Relaxed structures: TiCo

In TiCo, a fraction x of the Co atoms was replaced by Ni. Every composition used one cell of 12 atoms with 6 of these sites, and the atoms and the lattice relaxed.

TiCo (Immm), relaxed in r2SCAN (VASP):
{"group": "Immm", "cell": {"a": 2.89, "b": 3.99, "c": 13.561}, "sites": [["Co", "2c", 0, 0, 0.5], ["Co", "4j", 0, 0.5, 0.3569], ["Ti", "2a", 0, 0, 0], ["Ti", "4j", 0, 0.5, 0.1758]]}

TiCo (Immm), relaxed in PBEsol (VASP):
{"group": "Immm", "cell": {"a": 2.879, "b": 3.949, "c": 13.458}, "sites": [["Co", "2c", 0, 0, 0.5], ["Co", "4j", 0, 0.5, 0.3567], ["Ti", "2a", 0, 0, 0], ["Ti", "4j", 0, 0.5, 0.1758]]}

Ti3Co2Ni (C2/c), relaxed in PBEsol (VASP):
{"group": "C2/c", "cell": {"a": 4.903, "b": 13.461, "c": 4.911, "beta": 106.29}, "sites": [["Co", "4c", 0.25, 0.25, 0], ["Co", "4e", 0, 0.3931, 0.25], ["Ni", "4e", 0, 0.1087, 0.25], ["Ti", "4d", 0.25, 0.25, 0.5], ["Ti", "4e", 0, 0.0765, 0.75], ["Ti", "4e", 0, 0.4276, 0.75]]}

Ti3CoNi2 (Immm), relaxed in r2SCAN (VASP):
{"group": "Immm", "cell": {"a": 3.064, "b": 3.889, "c": 13.554}, "sites": [["Co", "2c", 0, 0, 0.5], ["Ni", "4j", 0, 0.5, 0.3597], ["Ti", "2a", 0, 0, 0], ["Ti", "4j", 0, 0.5, 0.1755]]}

Ti3CoNi2 (Immm), relaxed in PBEsol (VASP):
{"group": "Immm", "cell": {"a": 3.046, "b": 3.857, "c": 13.463}, "sites": [["Co", "2c", 0, 0, 0.5], ["Ni", "4j", 0, 0.5, 0.3595], ["Ti", "2a", 0, 0, 0], ["Ti", "4j", 0, 0.5, 0.1756]]}

Ti6CoNi5 (C2/m), unstable to distortion according to a learned potential, relaxed in PBEsol (VASP):
{"group": "C2/m", "cell": {"a": 4.944, "b": 13.378, "c": 4.926, "beta": 102.33}, "sites": [["Co", "2c", 0, 0, 0.5], ["Ni", "2b", 0, 0.5, 0], ["Ni", "8j", 0.2314, 0.3597, 0.7395], ["Ti", "2a", 0, 0, 0], ["Ti", "2d", 0, 0.5, 0.5], ["Ti", "8j", 0.2366, 0.1766, 0.7538]]}

TiNi (Immm), relaxed in r2SCAN (VASP):
{"group": "Immm", "cell": {"a": 3.15, "b": 3.883, "c": 13.37}, "sites": [["Ni", "2c", 0, 0, 0.5], ["Ni", "4j", 0, 0.5, 0.3612], ["Ti", "2a", 0, 0, 0], ["Ti", "4j", 0, 0.5, 0.1773]]}

TiNi (Immm), relaxed in PBEsol (VASP):
{"group": "Immm", "cell": {"a": 3.117, "b": 3.874, "c": 13.272}, "sites": [["Ni", "2c", 0, 0, 0.5], ["Ni", "4j", 0, 0.5, 0.361], ["Ti", "2a", 0, 0, 0], ["Ti", "4j", 0, 0.5, 0.1775]]}
